Relaxed structures: CaAuAs

A uniaxial stress strained CaAuAs along [1-100]. Positive strain is tensile. Indices refer to the conventional cell of the ordered crystal (P-6m2). The atoms and the rest of the lattice relaxed, so that the only stress is the imposed one.

CaAuAs (P-6m2), relaxed in r2SCAN (VASP):
{"group": "P-6m2", "cell": {"a": 4.362, "c": 4.148}, "sites": [["As", "1f", "2/3", "1/3", 0.5], ["Au", "1d", "1/3", "2/3", 0.5], ["Ca", "1a", 0, 0, 0]]}

CaAuAs (P-6m2), relaxed in PBEsol+D3(BJ) (GPAW):
{"group": "P-6m2", "cell": {"a": 4.309, "c": 3.954}, "sites": [["As", "1f", "2/3", "1/3", 0.5], ["Au", "1d", "1/3", "2/3", 0.5], ["Ca", "1a", 0, 0, 0]]}

CaAuAs (P-6m2), relaxed in MS-PBEl (VASP):
{"group": "P-6m2", "cell": {"a": 4.354, "c": 4.23}, "sites": [["As", "1f", "2/3", "1/3", 0.5], ["Au", "1d", "1/3", "2/3", 0.5], ["Ca", "1a", 0, 0, 0]]}

CaAuAs (P-6m2), -2.4% uniaxial strain along [1-100], relaxed in r2SCAN (VASP):
{"group": "Amm2", "cell": {"a": 4.163, "b": 4.421, "c": 7.374}, "sites": [["As", "2b", 0.5, 0, 0.6706], ["Au", "2b", 0.5, 0, 0.3305], ["Ca", "2a", 0, 0, 0.9989]]}

CaAuAs (P-6m2), -2.4% uniaxial strain along [1-100], relaxed in PBEsol (VASP):
{"group": "Amm2", "cell": {"a": 4.122, "b": 4.39, "c": 7.322}, "sites": [["As", "2b", 0.5, 0, 0.6703], ["Au", "2b", 0.5, 0, 0.3307], ["Ca", "2a", 0, 0, 0.999]]}

CaAuAs (P-6m2), -2.4% uniaxial strain along [1-100], relaxed in PBEsol+D3(BJ) (GPAW):
{"group": "Amm2", "cell": {"a": 3.977, "b": 4.365, "c": 7.285}, "sites": [["As", "2b", 0.5, 0, 0.6701], ["Au", "2b", 0.5, 0, 0.3307], ["Ca", "2a", 0, 0, 0.9992]]}

CaAuAs (P-6m2), -2.4% uniaxial strain along [1-100], relaxed in MS-PBEl (VASP):
{"group": "Amm2", "cell": {"a": 4.246, "b": 4.408, "c": 7.361}, "sites": [["As", "2b", 0.5, 0, 0.6702], ["Au", "2b", 0.5, 0, 0.3312], ["Ca", "2a", 0, 0, 0.9986]]}

CaAuAs (P-6m2), -1.2% uniaxial strain along [1-100], relaxed in r2SCAN (VASP):
{"group": "Amm2", "cell": {"a": 4.154, "b": 4.392, "c": 7.464}, "sites": [["As", "2b", 0.5, 0, 0.6687], ["Au", "2b", 0.5, 0, 0.3319], ["Ca", "2a", 0, 0, 0.9994]]}

CaAuAs (P-6m2), -1.2% uniaxial strain along [1-100], relaxed in PBEsol (VASP):
{"group": "Amm2", "cell": {"a": 4.113, "b": 4.361, "c": 7.412}, "sites": [["As", "2b", 0.5, 0, 0.6686], ["Au", "2b", 0.5, 0, 0.332], ["Ca", "2a", 0, 0, 0.9994]]}

CaAuAs (P-6m2), -1.2% uniaxial strain along [1-100], relaxed in PBEsol+D3(BJ) (GPAW):
{"group": "Amm2", "cell": {"a": 3.964, "b": 4.338, "c": 7.375}, "sites": [["As", "2b", 0.5, 0, 0.6684], ["Au", "2b", 0.5, 0, 0.332], ["Ca", "2a", 0, 0, 0.9995]]}

CaAuAs (P-6m2), -1.2% uniaxial strain along [1-100], relaxed in MS-PBEl (VASP):
{"group": "Amm2", "cell": {"a": 4.237, "b": 4.381, "c": 7.451}, "sites": [["As", "2b", 0.5, 0, 0.6686], ["Au", "2b", 0.5, 0, 0.3324], ["Ca", "2a", 0, 0, 0.999]]}

CaAuAs (P-6m2), +1.2% uniaxial strain along [1-100], relaxed in r2SCAN (VASP):
{"group": "Amm2", "cell": {"a": 4.144, "b": 4.331, "c": 7.646}, "sites": [["As", "2b", 0.5, 0, 0.3355], ["Au", "2b", 0.5, 0, 0.6653], ["Ca", "2a", 0, 0, 0.9992]]}

CaAuAs (P-6m2), +1.2% uniaxial strain along [1-100], relaxed in PBEsol (VASP):
{"group": "Amm2", "cell": {"a": 4.099, "b": 4.3, "c": 7.592}, "sites": [["As", "2b", 0.5, 0, 0.3354], ["Au", "2b", 0.5, 0, 0.6654], ["Ca", "2a", 0, 0, 0.9992]]}

CaAuAs (P-6m2), +1.2% uniaxial strain along [1-100], relaxed in PBEsol+D3(BJ) (GPAW):
{"group": "Amm2", "cell": {"a": 3.948, "b": 4.28, "c": 7.554}, "sites": [["As", "2b", 0.5, 0, 0.3352], ["Au", "2b", 0.5, 0, 0.6655], ["Ca", "2a", 0, 0, 0.9994]]}

CaAuAs (P-6m2), +1.2% uniaxial strain along [1-100], relaxed in MS-PBEl (VASP):
{"group": "Amm2", "cell": {"a": 4.226, "b": 4.326, "c": 7.632}, "sites": [["As", "2b", 0.5, 0, 0.3354], ["Au", "2b", 0.5, 0, 0.6658], ["Ca", "2a", 0, 0, 0.9989]]}

CaAuAs (P-6m2), +2.4% uniaxial strain along [1-100], relaxed in r2SCAN (VASP):
{"group": "Amm2", "cell": {"a": 4.143, "b": 4.299, "c": 7.736}, "sites": [["As", "2b", 0.5, 0, 0.3377], ["Au", "2b", 0.5, 0, 0.6642], ["Ca", "2a", 0, 0, 0.9981]]}

CaAuAs (P-6m2), +2.4% uniaxial strain along [1-100], relaxed in PBEsol (VASP):
{"group": "Amm2", "cell": {"a": 4.096, "b": 4.269, "c": 7.682}, "sites": [["As", "2b", 0.5, 0, 0.3374], ["Au", "2b", 0.5, 0, 0.6644], ["Ca", "2a", 0, 0, 0.9982]]}

CaAuAs (P-6m2), +2.4% uniaxial strain along [1-100], relaxed in PBEsol+D3(BJ) (GPAW):
{"group": "Amm2", "cell": {"a": 3.946, "b": 4.249, "c": 7.643}, "sites": [["As", "2b", 0.5, 0, 0.3371], ["Au", "2b", 0.5, 0, 0.6644], ["Ca", "2a", 0, 0, 0.9986]]}

CaAuAs (P-6m2), +2.4% uniaxial strain along [1-100], relaxed in MS-PBEl (VASP):
{"group": "Amm2", "cell": {"a": 4.223, "b": 4.297, "c": 7.723}, "sites": [["As", "2b", 0.5, 0, 0.3374], ["Au", "2b", 0.5, 0, 0.6647], ["Ca", "2a", 0, 0, 0.9979]]}

CaAuAs (P-6m2), +2.4% uniaxial strain along [1-100], other dimensions held, relaxed in r2SCAN (VASP):
{"group": "Amm2", "cell": {"a": 4.148, "b": 4.362, "c": 7.736}, "sites": [["As", "2b", 0.5, 0, 0.3361], ["Au", "2b", 0.5, 0, 0.6651], ["Ca", "2a", 0, 0, 0.9988]]}

CaAuAs (P-6m2), +2.4% uniaxial strain along [1-100], other dimensions held, relaxed in PBEsol (VASP):
{"group": "Amm2", "cell": {"a": 4.105, "b": 4.331, "c": 7.682}, "sites": [["As", "2b", 0.5, 0, 0.3359], ["Au", "2b", 0.5, 0, 0.6652], ["Ca", "2a", 0, 0, 0.9989]]}

CaAuAs (P-6m2), +2.4% uniaxial strain along [1-100], other dimensions held, relaxed in PBEsol+D3(BJ) (GPAW):
{"group": "Amm2", "cell": {"a": 3.954, "b": 4.309, "c": 7.643}, "sites": [["As", "2b", 0.5, 0, 0.3357], ["Au", "2b", 0.5, 0, 0.6652], ["Ca", "2a", 0, 0, 0.9991]]}

CaAuAs (P-6m2), +2.4% uniaxial strain along [1-100], other dimensions held, relaxed in MS-PBEl (VASP):
{"group": "Amm2", "cell": {"a": 4.23, "b": 4.354, "c": 7.723}, "sites": [["As", "2b", 0.5, 0, 0.336], ["Au", "2b", 0.5, 0, 0.6656], ["Ca", "2a", 0, 0, 0.9984]]}
